Computed properties of Ca4IrRhO8 (C2/m)

Ca4IrRhO8 was derived from Ca2RuO4 (Cmce) by replacing Ru by Rh, then replacing 50% of the Rh by Ir in an ordered pattern.

The geometry is from r2SCAN (VASP, 520 eV cutoff) under symmetry constraints. Single-point runs followed with LDA (VASP). Values from PBEsol (Quantum ESPRESSO) and the machine-learned potential MACE-MPA-0 follow a separate relaxation.

Computing times, on virtual CPUs of a shared Intel Xeon server
Method | k-points | One run
r2SCAN (VASP) | 7×7×6 | not given
r2SCAN (GPAW) | 7×7×6 | 40 min on 8 CPUs
PBEsol (Quantum ESPRESSO) | 7×7×6 | not given
LDA (VASP) | 7×7×6 | not given
rSCAN (VASP) | 7×7×6 | not given
MACE-MPA-0 | n/a | under 1 s on 1 CPU
One run is the wall time to compute the 14-atom cell from scratch, at fixed geometry with those k-points, plus any analysis of its bands, orbitals and charges, which differs between methods.

r2SCAN tends to overstate a metal's moments. r2SCAN often misses the gap of magnetic compounds like this one. The density of states is a broadened average over interpolated bands, and can be 20% or more from the value at the Fermi level itself. The spins were started parallel, and another order may lie lower.

Monoclinic, C2/m (No. 12), with a = 5.310 Å, b = 12.497 Å, c = 5.312 Å, β = 90.0°
O 4h (0, 0.3345, 1/2), 4g (0, 0.1644, 0), 4i (0.176, 0, 0.321), 4i (0.678, 0, 0.176)
Ca 4g (0, 0.3477, 0), 4h (0, 0.1531, 1/2)
Ir 2a (0, 0, 0)
Rh 2d (0, 1/2, 1/2)

At 0 K, MACE-MPA-0 finds it unstable, with imaginary vibration at the zone centre (down to 121i cm⁻¹).

Property | Method and value
Formation energy (eV/atom) | r2SCAN gives −2.262, PBEsol gives −2.110, MACE-MPA-0 gives −2.158
Spin moment per atom (μB) | r2SCAN gives 0.14, PBEsol gives 0.11, LDA gives 0.05
Volume per atom (Å³) | r2SCAN gives 12.59, PBEsol gives 12.33, MACE-MPA-0 gives 12.87
Density of states within 0.4 eV of E_F (states/eV per atom) | r2SCAN gives 0.30, PBEsol gives 0.44, LDA gives 0.49

It has no band gap in r2SCAN, and the states at the Fermi level are mainly Ir d and O p.